Relaxed structures: Fe4Co3

The outermost plane of Fe on both faces of a (001) film of Fe4Co3 was replaced by Cr, Mn or Ru. The film has 7 atoms in its cell. They relaxed, at the in-plane lattice that an earlier step gave it.

A (001) film of Fe4Co3, about 10 Å thick ({100} on the underlying cubic axes), spin-polarized, relaxed in PBEsol:
7
Lattice="2.7963 0 0 0 2.7963 0 0 0 21.4058" pbc="T T F"
Fe 0 0 6.523
Co 1.398 1.398 7.873
Fe 0 0 9.296
Co 1.398 1.398 10.703
Fe 0 0 12.11
Co 1.398 1.398 13.533
Fe 0 0 14.882

A (001) film of Fe4Co3, about 10 Å thick ({100} on the underlying cubic axes), with Cr for the outermost Fe, spin-polarized, relaxed in PBEsol:
7
Lattice="2.7963 0 0 0 2.7963 0 0 0 21.359" pbc="T T F"
Cr 0 0 6.415
Co 1.398 1.398 7.868
Fe 0 0 9.274
Co 1.398 1.398 10.68
Fe 0 0 12.085
Co 1.398 1.398 13.491
Cr 0 0 14.944

A (001) film of Fe4Co3, about 10 Å thick ({100} on the underlying cubic axes), with Mn for the outermost Fe, spin-polarized, relaxed in PBEsol:
7
Lattice="2.7963 0 0 0 2.7963 0 0 0 21.359" pbc="T T F"
Mn 0 0 6.404
Co 1.398 1.398 7.877
Fe 0 0 9.271
Co 1.398 1.398 10.68
Fe 0 0 12.088
Co 1.398 1.398 13.482
Mn 0 0 14.955

A (001) film of Fe4Co3, about 10 Å thick ({100} on the underlying cubic axes), with Ru for the outermost Fe, spin-polarized, relaxed in PBEsol:
7
Lattice="2.7963 0 0 0 2.7963 0 0 0 21.359" pbc="T T F"
Ru 0 0 6.353
Co 1.398 1.398 7.867
Fe 0 0 9.282
Co 1.398 1.398 10.68
Fe 0 0 12.077
Co 1.398 1.398 13.492
Ru 0 0 15.006
